Relaxed structures: CsScTe2

In CsScTe2, a fraction x of the Cs atoms was replaced by K. Every composition used one cell of 16 atoms with 4 of these sites, and the atoms and the lattice relaxed.

CsScTe2 (Cmcm), relaxed in r2SCAN (VASP):
{"group": "Cmcm", "cell": {"a": 4.358, "b": 7.542, "c": 17.667}, "sites": [["Cs", "4c", 0, 0.3332, 0.25], ["Sc", "4a", 0, 0, 0], ["Te", "8f", 0, 0.3334, 0.5904]]}

CsScTe2 (Cmcm), relaxed in PBEsol (VASP):
{"group": "Cmcm", "cell": {"a": 4.286, "b": 7.411, "c": 17.367}, "sites": [["Cs", "4c", 0, 0.3329, 0.25], ["Sc", "4a", 0, 0, 0], ["Te", "8f", 0, 0.3335, 0.5915]]}

Cs3KSc4Te8 (Imm2), relaxed in PBEsol (VASP):
{"group": "Imm2", "cell": {"a": 4.275, "b": 34.223, "c": 7.391}, "sites": [["Cs", "2a", 0, 0, 0.3302], ["Cs", "4d", 0, 0.2507, 0.6672], ["K", "2b", 0, 0.5, 0.334], ["Sc", "4d", 0, 0.1239, 0.9995], ["Sc", "4d", 0, 0.378, 0.0008], ["Te", "4d", 0, 0.0754, 0.6727], ["Te", "4d", 0, 0.169, 0.3368], ["Te", "4d", 0, 0.33, 0.3302], ["Te", "4d", 0, 0.4228, 0.6607]]}

CsKSc2Te4 (C2/m), relaxed in PBEsol (VASP):
{"group": "C2/m", "cell": {"a": 34.492, "b": 4.264, "c": 7.373, "beta": 102.22}, "sites": [["Cs", "4i", 0.1257, 0.5, 0.9557], ["K", "4i", 0.1243, 0, 0.4581], ["Sc", "2a", 0, 0, 0], ["Sc", "2d", 0, 0.5, 0.5], ["Sc", "4i", 0.248, 0, 0.2494], ["Te", "4i", 0.0471, 0, 0.7105], ["Te", "4i", 0.0479, 0.5, 0.2169], ["Te", "4i", 0.2011, 0.5, 0.3775], ["Te", "4i", 0.204, 0, 0.8619]]}

CsK3Sc4Te8 (Imm2), relaxed in PBEsol (VASP):
{"group": "Imm2", "cell": {"a": 4.249, "b": 33.061, "c": 7.347}, "sites": [["Cs", "2a", 0, 0, 0.6699], ["K", "2b", 0, 0.5, 0.6661], ["K", "4d", 0, 0.2507, 0.3328], ["Sc", "4d", 0, 0.1289, 0.0004], ["Sc", "4d", 0, 0.3733, 0.9992], ["Te", "4d", 0, 0.0782, 0.3271], ["Te", "4d", 0, 0.1758, 0.6631], ["Te", "4d", 0, 0.3231, 0.6699], ["Te", "4d", 0, 0.4199, 0.3394]]}

KScTe2 (Cmcm), relaxed in r2SCAN (VASP):
{"group": "Cmcm", "cell": {"a": 4.303, "b": 7.446, "c": 16.351}, "sites": [["K", "4c", 0, 0.3331, 0.25], ["Sc", "4a", 0, 0, 0], ["Te", "8f", 0, 0.3334, 0.5992]]}

KScTe2 (Cmcm), relaxed in PBEsol (VASP):
{"group": "Cmcm", "cell": {"a": 4.235, "b": 7.322, "c": 16.205}, "sites": [["K", "4c", 0, 0.3329, 0.25], ["Sc", "4a", 0, 0, 0], ["Te", "8f", 0, 0.3335, 0.5996]]}
